Relaxed structures: ScAl3O6

One point defect at a time was put into ScAl3O6: O vacancy (next to 2 Al and 1 Sc); O vacancy (next to 3 Al). The perfect cell has 30 atoms. Its lattice was held, and the atoms relaxed.

A neutral O vacancy (next to 2 Al and 1 Sc) in ScAl3O6 (Cm), 30-atom cell, relaxed in PBE (Quantum ESPRESSO):
29
Lattice="6.3902 -2.962 0.0005 -1.4998 -4.4429 -5.256 -1.4998 4.4429 -5.256" pbc="T T T"
Sc -1.593 -0.008 -9.08
Al 1.719 -1.427 -8.927
O 0.491 0.006 -8.797
O -1.283 1.466 -7.364
O -1.227 -1.482 -7.345
O 1.488 -4.436 -6.918
Al 0.284 -2.973 -6.878
O 1.479 -1.492 -6.925
Al 0.242 -0.002 -6.893
O 1.424 1.482 -6.897
Al 3.38 -4.419 -6.572
Al 3.359 -1.477 -6.553
O 3.428 -5.908 -5.518
O 3.431 -2.953 -5.485
O 3.428 0.018 -5.527
O -0.096 -2.99 -5.132
O -0.082 -0.011 -5.145
O -0.108 2.974 -5.127
Sc 0.001 -1.492 -3.87
Sc 0.031 1.472 -3.875
Al 3.275 -0.007 -3.66
Al 3.226 -2.966 -3.637
O 2.052 -1.468 -3.543
O 2.094 1.487 -3.539
O 4.479 -4.41 -3.161
O 4.537 -1.607 -3.097
O 0.294 -0.015 -2.088
Al 1.758 -1.453 -1.622
Al 4.852 -2.931 -1.359

A neutral O vacancy (next to 3 Al) in ScAl3O6 (Cm), 30-atom cell, relaxed in PBE (Quantum ESPRESSO):
29
Lattice="6.3902 -2.962 0.0005 -1.4998 -4.4429 -5.256 -1.4998 4.4429 -5.256" pbc="T T T"
Sc -1.51 0.002 -9.133
Al 1.765 -1.478 -8.899
O 0.529 0.007 -8.799
O 2.971 -2.961 -8.511
O -1.261 -1.466 -7.338
O -1.27 1.469 -7.34
O 1.496 -4.437 -6.915
Al 0.27 -2.961 -6.898
O 1.493 -1.484 -6.915
Al 0.255 -0.007 -6.891
Al 3.389 -4.325 -6.43
Al 3.387 -1.597 -6.433
O 3.426 -5.903 -5.507
O 3.422 -0.022 -5.505
O -0.07 -2.959 -5.157
O -0.12 -0.003 -5.157
O -0.082 2.962 -5.151
Sc -0.014 -1.483 -3.871
Sc -0.008 1.48 -3.876
Al 3.251 -2.962 -3.594
Al 3.268 -0.002 -3.641
O 2.025 -1.487 -3.537
O 2.022 1.48 -3.533
O 4.466 -4.402 -3.253
O 4.469 -1.524 -3.251
O 0.24 -0.005 -2.087
O 2.976 -2.964 -1.646
Al 1.767 -1.474 -1.63
Al 4.878 -2.963 -1.278
